Relaxed structures: Y2Pt

In Y2Pt, one Pt atom in 8 was replaced by Al, Ni or Au. All runs used one cell of 24 atoms, in which the atoms and the lattice relaxed.

Y2Pt (Pnma), relaxed in vdW-DF3-opt1 (Quantum ESPRESSO):
{"group": "Pnma", "cell": {"a": 7.065, "b": 4.727, "c": 8.721}, "sites": [["Pt", "4c", 0.2408, 0.25, 0.9068], ["Y", "4c", 0.0097, 0.25, 0.1693], ["Y", "4c", 0.145, 0.25, 0.5812]]}

Y2Pt (Pnma), relaxed in HSE06 (our DFT code):
{"group": "Pnma", "cell": {"a": 7.147, "b": 4.828, "c": 8.793}, "sites": [["Pt", "4c", 0.2404, 0.25, 0.9081], ["Y", "4c", 0.0104, 0.25, 0.1651], ["Y", "4c", 0.1418, 0.25, 0.5823]]}

Al substituting for Pt in Y2Pt (Pnma), 1 in 8, relaxed in r2SCAN (our DFT code):
24
Lattice="-7.1652 4.8145 -0.0314 7.1652 4.8145 0.0314 -0.0386 -4.8145 -8.8584" pbc="T T T"
Y -2.666 1.204 -8.251
Pt -5.527 1.204 -8.104
Y 4.57 1.204 -8.133
Pt 1.713 1.204 -8.01
Y -0.135 -1.17 -7.358
Y -0.135 3.578 -7.358
Y 3.484 3.513 -5.906
Y -3.681 3.709 -5.938
Al -1.845 1.204 -5.376
Pt 5.317 1.204 -5.241
Y 1.071 6.018 -5.183
Y 1.13 1.204 -5.116
Y -1.017 -1.267 -3.655
Y -1.017 3.675 -3.655
Pt -5.304 3.605 -3.614
Pt 1.861 3.617 -3.583
Y -3.609 1.204 -2.895
Y 3.658 1.204 -2.941
Y 0.03 1.204 -1.481
Y 0.082 6.018 -1.443
Pt -1.747 3.617 -0.817
Pt 5.419 3.604 -0.786
Y -4.641 3.623 -0.745
Y 2.525 3.599 -0.713

Al substituting for Pt in Y2Pt (Pnma), 1 in 8, relaxed in PBEsol (our DFT code):
24
Lattice="-7.0568 4.7539 -0.028 7.0568 4.7539 0.028 -0.0342 -4.7539 -8.7662" pbc="T T T"
Y -2.598 1.188 -8.166
Y 4.523 1.188 -8.06
Pt -5.437 1.188 -8.005
Pt 1.678 1.188 -7.916
Y -0.133 -1.165 -7.26
Y -0.133 3.542 -7.26
Y 3.427 3.461 -5.875
Y -3.63 3.67 -5.903
Al -1.831 1.188 -5.323
Pt 5.247 1.188 -5.198
Y 1.117 1.188 -5.052
Y 1.085 5.942 -5.113
Y -1.023 -1.242 -3.631
Pt -5.219 3.56 -3.564
Y -1.023 3.619 -3.631
Pt 1.838 3.571 -3.536
Y 3.61 1.188 -2.889
Y -3.536 1.188 -2.833
Y 0.042 1.188 -1.491
Y 0.085 5.942 -1.457
Pt -1.719 3.569 -0.819
Pt 5.338 3.562 -0.791
Y -4.587 3.574 -0.723
Y 2.47 3.557 -0.695

Al substituting for Pt in Y2Pt (Pnma), 1 in 8, relaxed in vdW-DF3-opt1 (Quantum ESPRESSO):
24
Lattice="-7.0552 4.7524 -0.0284 7.0552 4.7524 0.0284 -0.0347 -4.7524 -8.7721" pbc="T T T"
Y -2.597 1.188 -8.167
Y 4.524 1.188 -8.065
Pt -5.44 1.188 -8.006
Pt 1.675 1.188 -7.92
Y -0.135 -1.163 -7.258
Y -0.135 3.54 -7.258
Y 3.425 3.464 -5.882
Y -3.63 3.664 -5.911
Al -1.831 1.188 -5.328
Pt 5.246 1.188 -5.206
Y 1.116 1.188 -5.057
Y 1.084 5.94 -5.115
Y -1.026 -1.237 -3.638
Pt -5.218 3.559 -3.561
Y -1.026 3.613 -3.638
Pt 1.837 3.57 -3.533
Y 3.61 1.188 -2.886
Y -3.53 1.188 -2.834
Y 0.044 1.188 -1.499
Y 0.084 5.94 -1.467
Pt -1.716 3.567 -0.823
Pt 5.339 3.561 -0.795
Y -4.587 3.571 -0.723
Y 2.469 3.557 -0.694

Al substituting for Pt in Y2Pt (Pnma), 1 in 8, relaxed in HSE06 (our DFT code):
24
Lattice="-7.1518 4.8617 -0.0014 7.1518 4.8617 0.0014 -0.0014 -4.8617 -8.8346" pbc="T T T"
Y -2.621 1.215 -8.21
Pt -5.479 1.215 -8.053
Y 4.597 1.215 -8.133
Pt 1.766 1.215 -7.989
Y -0.103 -1.19 -7.351
Y -0.103 3.621 -7.351
Y 3.473 3.542 -5.905
Y -3.678 3.751 -5.907
Al -1.847 1.215 -5.34
Pt 5.314 1.215 -5.248
Y 1.08 6.077 -5.168
Y 1.115 1.215 -5.098
Y -0.986 -1.287 -3.648
Pt -5.278 3.647 -3.59
Pt 1.874 3.646 -3.588
Y -0.986 3.718 -3.648
Y 3.682 1.215 -2.957
Y -3.581 1.215 -2.852
Y 0.044 1.215 -1.473
Y 0.102 6.077 -1.419
Pt 5.414 3.635 -0.816
Pt -1.738 3.657 -0.818
Y 2.537 3.624 -0.725
Y -4.614 3.668 -0.727

Ni substituting for Pt in Y2Pt (Pnma), 1 in 8, relaxed in r2SCAN (our DFT code):
24
Lattice="-7.1263 4.7952 0.0108 7.1263 4.7952 -0.0108 0.0133 -4.7952 -8.7783" pbc="T T T"
Y 4.6 1.199 -8.082
Pt -5.375 1.199 -7.964
Y -2.5 1.199 -7.969
Pt 1.724 1.199 -7.965
Y -0.038 -1.224 -7.321
Y -0.038 3.621 -7.321
Y 3.498 3.565 -5.857
Y -3.628 3.628 -5.847
Pt 5.301 1.199 -5.212
Ni -1.853 1.199 -5.137
Y 0.928 1.199 -5.118
Y 1.046 5.994 -5.102
Y -1.031 -1.184 -3.675
Y -1.031 3.582 -3.675
Pt -5.279 3.616 -3.582
Pt 1.847 3.577 -3.593
Y -3.456 1.199 -2.964
Y 3.619 1.199 -2.945
Y 0.071 1.199 -1.482
Y 0.051 5.994 -1.452
Pt -1.71 3.599 -0.8
Pt 5.417 3.594 -0.81
Y -4.565 3.598 -0.727
Y 2.561 3.595 -0.738

Ni substituting for Pt in Y2Pt (Pnma), 1 in 8, relaxed in PBEsol (our DFT code):
24
Lattice="-7.0425 4.7257 0.0135 7.0425 4.7257 -0.0135 0.0166 -4.7257 -8.6775" pbc="T T T"
Y 4.563 1.181 -8.001
Pt -5.299 1.181 -7.856
Y -2.441 1.181 -7.885
Pt 1.707 1.181 -7.865
Y -0.039 -1.209 -7.215
Y -0.039 3.571 -7.215
Y 3.449 3.518 -5.815
Y -3.594 3.57 -5.801
Pt 5.24 1.181 -5.164
Ni -1.831 1.181 -5.09
Y 0.934 1.181 -5.05
Y 1.043 5.907 -5.03
Y -1.036 -1.16 -3.648
Y -1.036 3.523 -3.648
Pt 1.823 3.527 -3.543
Pt -5.219 3.562 -3.53
Y -3.416 1.181 -2.903
Y 3.588 1.181 -2.888
Y 0.081 1.181 -1.481
Y 0.061 5.907 -1.466
Pt -1.688 3.548 -0.802
Pt 5.354 3.54 -0.815
Y -4.524 3.546 -0.704
Y 2.519 3.543 -0.717

Ni substituting for Pt in Y2Pt (Pnma), 1 in 8, relaxed in vdW-DF3-opt1 (Quantum ESPRESSO):
24
Lattice="-7.0425 4.7248 0.0146 7.0425 4.7248 -0.0146 0.0179 -4.7248 -8.6801" pbc="T T T"
Y 4.565 1.181 -8.005
Pt -5.295 1.181 -7.852
Y -2.432 1.181 -7.88
Pt 1.706 1.181 -7.865
Y -0.038 -1.211 -7.212
Y -0.038 3.573 -7.212
Y 3.448 3.52 -5.821
Y -3.594 3.567 -5.806
Pt 5.24 1.181 -5.171
Ni -1.835 1.181 -5.092
Y 0.928 1.181 -5.053
Y 1.044 5.906 -5.029
Y -1.04 -1.156 -3.653
Y -1.04 3.519 -3.653
Pt 1.823 3.525 -3.54
Pt -5.219 3.562 -3.525
Y -3.412 1.181 -2.899
Y 3.591 1.181 -2.885
Y 0.084 1.181 -1.487
Y 0.062 5.906 -1.474
Pt -1.686 3.548 -0.807
Pt 5.356 3.539 -0.822
Y -4.523 3.546 -0.703
Y 2.52 3.542 -0.717

Ni substituting for Pt in Y2Pt (Pnma), 1 in 8, relaxed in HSE06 (our DFT code):
24
Lattice="-7.1251 4.8344 0.0173 7.1251 4.8344 -0.0173 0.0213 -4.8344 -8.7507" pbc="T T T"
Y 4.607 1.209 -8.07
Pt -5.366 1.209 -7.929
Y -2.499 1.209 -7.944
Pt 1.731 1.209 -7.928
Y -0.041 -1.241 -7.31
Y -0.041 3.658 -7.31
Y 3.479 3.58 -5.841
Y -3.646 3.671 -5.824
Pt 5.297 1.209 -5.204
Ni -1.85 1.209 -5.105
Y 0.917 1.209 -5.099
Y 1.041 6.043 -5.083
Y -1.021 -1.201 -3.66
Y -1.021 3.619 -3.66
Pt -5.27 3.646 -3.568
Pt 1.855 3.605 -3.586
Y -3.434 1.209 -2.962
Y 3.631 1.209 -2.946
Y 0.09 1.209 -1.475
Y 0.069 6.043 -1.429
Pt -1.704 3.63 -0.799
Pt 5.421 3.622 -0.816
Y -4.557 3.628 -0.72
Y 2.568 3.623 -0.737

Au substituting for Pt in Y2Pt (Pnma), 1 in 8, relaxed in r2SCAN (our DFT code):
24
Lattice="-7.1501 4.8134 -0.0006 7.1501 4.8134 0.0006 -0.0007 -4.8134 -8.8297" pbc="T T T"
Y -2.586 1.203 -8.131
Y 4.603 1.203 -8.121
Pt -5.446 1.203 -8.032
Pt 1.742 1.203 -7.991
Y -0.067 -1.199 -7.36
Y -0.067 3.606 -7.36
Y 3.497 3.548 -5.898
Y -3.653 3.672 -5.899
Au -1.838 1.203 -5.281
Pt 5.303 1.203 -5.23
Y 1.044 6.017 -5.153
Y 1.046 1.203 -5.118
Y -1.011 -1.242 -3.658
Y -1.011 3.649 -3.658
Pt -5.287 3.605 -3.608
Pt 1.863 3.615 -3.608
Y -3.541 1.203 -2.923
Y 3.643 1.203 -2.943
Y 0.049 1.203 -1.471
Y 0.072 6.017 -1.434
Pt -1.726 3.62 -0.806
Pt 5.424 3.6 -0.805
Y -4.606 3.615 -0.733
Y 2.544 3.605 -0.733

Au substituting for Pt in Y2Pt (Pnma), 1 in 8, relaxed in PBEsol (our DFT code):
24
Lattice="-7.0619 4.7467 0.0019 7.0619 4.7467 -0.0019 0.0023 -4.7467 -8.7334" pbc="T T T"
Y -2.534 1.187 -8.053
Y 4.566 1.187 -8.044
Pt -5.375 1.187 -7.932
Pt 1.72 1.187 -7.896
Y -0.071 -1.184 -7.256
Y -0.071 3.558 -7.256
Y 3.449 3.498 -5.86
Y -3.613 3.622 -5.858
Au -1.814 1.187 -5.229
Pt 5.242 1.187 -5.184
Y 1.051 1.187 -5.05
Y 1.053 5.933 -5.085
Y -1.014 -1.223 -3.632
Pt -5.219 3.554 -3.558
Y -1.014 3.597 -3.632
Pt 1.843 3.566 -3.559
Y -3.485 1.187 -2.863
Y 3.608 1.187 -2.888
Y 0.056 1.187 -1.478
Y 0.077 5.933 -1.446
Pt -1.706 3.569 -0.808
Pt 5.356 3.551 -0.81
Y -4.569 3.564 -0.71
Y 2.493 3.556 -0.712

Au substituting for Pt in Y2Pt (Pnma), 1 in 8, relaxed in vdW-DF3-opt1 (Quantum ESPRESSO):
24
Lattice="-7.0594 4.7466 -0.0006 7.0594 4.7466 0.0006 -0.0007 -4.7466 -8.742" pbc="T T T"
Y -2.534 1.187 -8.064
Y 4.564 1.187 -8.052
Pt -5.377 1.187 -7.937
Pt 1.714 1.187 -7.899
Y -0.074 -1.185 -7.257
Y -0.074 3.558 -7.257
Y 3.444 3.498 -5.871
Y -3.616 3.622 -5.872
Au -1.82 1.187 -5.239
Pt 5.237 1.187 -5.193
Y 1.048 1.187 -5.053
Y 1.052 5.933 -5.088
Y -1.019 -1.222 -3.636
Pt -5.218 3.554 -3.558
Y -1.019 3.595 -3.636
Pt 1.842 3.566 -3.557
Y -3.483 1.187 -2.861
Y 3.605 1.187 -2.885
Y 0.059 1.187 -1.486
Y 0.08 5.933 -1.454
Pt -1.703 3.568 -0.812
Pt 5.357 3.552 -0.812
Y -4.567 3.564 -0.712
Y 2.492 3.556 -0.712

Au substituting for Pt in Y2Pt (Pnma), 1 in 8, relaxed in HSE06 (our DFT code):
24
Lattice="-7.1465 4.8539 0.0046 7.1465 4.8539 -0.0046 0.0056 -4.8539 -8.8015" pbc="T T T"
Y -2.586 1.213 -8.109
Y 4.599 1.213 -8.1
Pt -5.441 1.213 -7.998
Pt 1.748 1.213 -7.962
Y -0.077 -1.209 -7.344
Y -0.077 3.636 -7.344
Y 3.482 3.581 -5.877
Y -3.664 3.7 -5.872
Au -1.834 1.213 -5.267
Pt 5.3 1.213 -5.22
Y 1.045 1.213 -5.098
Y 1.038 6.067 -5.133
Y -0.998 -1.252 -3.65
Y -0.998 3.679 -3.65
Pt -5.276 3.635 -3.59
Pt 1.87 3.646 -3.595
Y -3.523 1.213 -2.908
Y 3.663 1.213 -2.945
Y 0.061 1.213 -1.46
Y 0.088 6.067 -1.42
Pt -1.724 3.65 -0.808
Pt 5.422 3.631 -0.813
Y -4.598 3.649 -0.725
Y 2.549 3.632 -0.729
